Crystal record: Mn2AlO3F (Pnma)

The starting structure is that of Mg2BO3F (Pnma), with Mg replaced by Mn, and B replaced by Al.

VASP relaxed the atoms and the lattice in PBE+U, with PBE PAW potentials (O, F, Al, Mn_pv), a 520 eV cutoff, Gaussian smearing of 0.05 eV, U = 3.9 eV on Mn d and 2×7×2 k-points along the computed cell's own vectors. r2SCAN was run once at that geometry, with no U, from the same starting spins. The spins are collinear and spin–orbit coupling is left out, so no moment has an orbital part. An atom's moment is the part within a sphere round it, so the atoms' moments needn't add up to the cell's. In a test, such moments on V to Ni lay typically 0.2 to 0.4 μB from measured ordered moments. In a test, a search of spin orders like the one below ended with antiparallel spins for three in four known antiferromagnets, and with parallel ones for seven in eight ferromagnets.

Computing times, on virtual CPUs of a shared Intel Xeon server
Method | k-points | Work | Runs | Total CPU time
PBE+U (VASP) | 2×7×2 | 1 cell of 28 atoms, relaxed | 6 | 6.1 h
r2SCAN (VASP) | 2×7×2 | 1 cell of 28 atoms, fixed geometry | 1 | 1.7 h
A total includes any relaxation, mostly from another method's geometry, and further runs for band edges, spin states, other properties or references, whose cells and meshes can differ.

A machine-learned potential finds that the relaxed structure, once disturbed, distorts and gains about 171 meV per atom or more. The PBE+U formation energy is against the pure elements, each relaxed by the same method but with no U on Mn. It includes the fitted corrections of Wang et al. (2021) that the Materials Project uses: −0.687 eV for each O, −0.462 eV for each F and −1.668 eV for each Mn. In a test on known compounds, such values lay typically 0.05 eV per atom from measured enthalpies, and over 0.18 in one case of ten. It doesn't show whether the crystal is stable against other compounds.

The crystal is orthorhombic (Pnma). Its 28-atom cell in extended XYZ format, in Å:
28
Lattice="10.3426 0 0 0 3.3016 0 0 0 10.8367" pbc="T T T"
O 2.537 0.825 8.265
O 7.708 0.825 7.99
O 7.806 2.476 2.572
O 5.201 2.476 1.499
O 10.313 0.825 6.917
O 2.634 2.476 2.847
O 0.03 2.476 3.92
O 5.141 0.825 9.338
O 2.55 0.825 5.308
O 7.792 2.476 5.529
O 7.722 0.825 0.111
O 2.621 2.476 10.726
F 5.275 0.825 4.266
F 0.104 0.825 1.152
F 10.238 2.476 9.684
F 5.067 2.476 6.571
Al 8.682 2.476 4.054
Al 3.511 2.476 1.364
Al 6.832 0.825 9.472
Al 1.661 0.825 6.783
Mn 6.422 0.825 1.969
Mn 9.092 2.476 7.388
Mn 1.251 0.825 3.449
Mn 3.92 2.476 8.867
Mn 3.817 2.476 4.666
Mn 6.526 0.825 6.171
Mn 8.988 2.476 0.752
Mn 1.355 0.825 10.085

Spin moments in μB, in the same order of atoms:
PBE+U: 0.01 0.01 0.01 0.03 0.03 0.01 0.03 0.03 −0.01 −0.01 −0.01 −0.01 −0.04 −0.04 −0.04 −0.04 0.01 0.01 0.01 0.01 4.62 4.62 4.62 4.62 −4.65 −4.65 −4.65 −4.65
r2SCAN: −0.01 −0.01 −0.01 −0.05 −0.05 −0.01 −0.05 −0.05 0.02 0.02 0.02 0.02 0.05 0.05 0.05 0.05 −0.01 −0.01 −0.01 −0.01 −4.54 −4.54 −4.54 −4.54 4.58 4.58 4.58 4.58

Net spin moment of the 28-atom cell: PBE+U gives 0.00 μB, r2SCAN gives 0.01 μB
Formation energy: PBE+U gives −2.517 eV/atom
Volume: PBE+U gives 13.22 Å³ per atom

In PBE+U the state given has antiparallel spins that cancel, and a gap at the computed k-points. Its spins started with sizes of 5 μB on Mn. The crystal was first relaxed from a start with parallel spins, and two other patterns of signs were then tried at that geometry. The lower lay 8 meV per atom of Mn below the first state, so it was relaxed in its turn and is the one given. The first had parallel spins, with a net moment of 39.99 μB for this cell. So small a difference leaves the true order open. The relaxation kept the symmetry of the atoms and their starting spins. Any distortions of under 0.02 Å were then averaged out.